Relaxed structures: Ba3Pt7Pd2

One point defect at a time was put into Ba3Pt7Pd2: Pt vacancy (7-fold site); Ba interstitial. The perfect cell has 36 atoms. Its lattice was held, and the atoms relaxed.

Ba3Pt7Pd2 (C2/m), relaxed in r2SCAN:
{"group": "C2/m", "cell": {"a": 9.63, "b": 5.56, "c": 9.623, "beta": 109.49}, "sites": [["Ba", "2a", 0, 0, 0], ["Ba", "4i", 0.1408, 0, 0.4225], ["Pd", "4i", 0.1689, 0.5, 0.0065], ["Pt", "2d", 0, 0.5, 0.5], ["Pt", "4i", 0.0823, 0.5, 0.247], ["Pt", "8j", 0.1677, 0.25, 0.753]]}

Ba3Pt7Pd2 (C2/m), relaxed in PBEsol:
{"group": "C2/m", "cell": {"a": 9.533, "b": 5.504, "c": 9.514, "beta": 109.51}, "sites": [["Ba", "2a", 0, 0, 0], ["Ba", "4i", 0.141, 0, 0.4231], ["Pd", "4i", 0.1684, 0.5, 0.0051], ["Pt", "2d", 0, 0.5, 0.5], ["Pt", "4i", 0.0826, 0.5, 0.247], ["Pt", "8j", 0.1678, 0.2496, 0.7529]]}

A neutral Pt vacancy (7-fold site) in Ba3Pt7Pd2 (C2/m), 36-atom cell, relaxed in r2SCAN:
35
Lattice="0 -3.21 9.0717 -8.3397 4.8149 0 -8.3397 -4.8149 0" pbc="T T T"
Ba -8.325 -4.789 0.023
Pd -11.096 -3.232 0.047
Ba -11.123 -0.005 0.014
Ba -5.576 -0.017 0.025
Pd -13.88 1.592 0.008
Pd -8.347 1.623 0.066
Pt -12.498 -2.417 2.183
Pt -9.713 -2.414 2.226
Pt -6.95 -2.417 2.215
Pt -4.179 -2.417 2.233
Pt -13.897 -0.004 2.239
Pt -8.33 0.008 2.235
Pt -2.77 -0.013 2.248
Pt -9.718 2.416 2.263
Pt -6.938 2.411 2.264
Ba -8.338 -4.808 3.842
Ba -11.093 0.02 3.829
Ba -5.571 -0.037 3.839
Pt -13.805 -1.653 4.531
Pt -8.341 -1.576 4.529
Pt -2.81 -1.624 4.542
Ba -11.107 -3.219 5.192
Ba -5.637 -3.343 5.339
Ba -8.262 1.74 5.342
Pt -9.812 -5.533 6.838
Pt -13.821 -3.216 6.815
Pt -8.452 -3.173 6.845
Pt -2.798 -3.207 6.826
Pt -12.462 -0.87 6.821
Pt -4.235 -0.874 6.822
Pt -6.969 -0.794 6.823
Pt -9.703 -0.715 6.813
Pd -8.365 -4.792 8.959
Pd -11.114 -0.002 9.011
Pd -5.583 0.004 9.003

A neutral Pt vacancy (7-fold site) in Ba3Pt7Pd2 (C2/m), 36-atom cell, relaxed in PBEsol:
35
Lattice="0 -3.1777 8.9681 -8.2559 4.7665 0 -8.2559 -4.7665 0" pbc="T T T"
Ba -8.247 -4.745 0.026
Pd -10.99 -3.197 0.035
Ba -11.009 -0.006 0.012
Ba -5.519 -0.012 0.025
Pd -8.262 1.607 0.052
Pt -12.372 -2.392 2.161
Pt -9.617 -2.391 2.199
Pt -6.879 -2.393 2.193
Pt -4.139 -2.393 2.208
Pt -13.758 0 2.214
Pt -8.248 0.008 2.206
Pt -2.741 -0.009 2.225
Pt -9.619 2.39 2.237
Pt -6.873 2.386 2.239
Ba -8.252 -4.762 3.813
Ba -10.983 0.017 3.788
Ba -5.514 -0.032 3.799
Pt -13.666 -1.635 4.477
Pt -8.255 -1.563 4.475
Pt -2.78 -1.607 4.49
Ba -10.994 -3.186 5.129
Ba -5.577 -3.304 5.268
Ba -8.182 1.716 5.271
Pt -13.688 -3.183 6.736
Pt -2.769 -3.178 6.748
Pt -12.339 -0.856 6.741
Pt -4.189 -0.857 6.747
Pt -6.895 -0.785 6.745
Pt -9.61 -0.714 6.736
Pt -9.707 -5.48 6.759
Pt -8.363 -3.147 6.767
Pd -8.263 -4.756 8.868
Pd -11.006 -0.004 8.922
Pd -5.53 0.009 8.915
Pd -13.748 -1.597 8.963
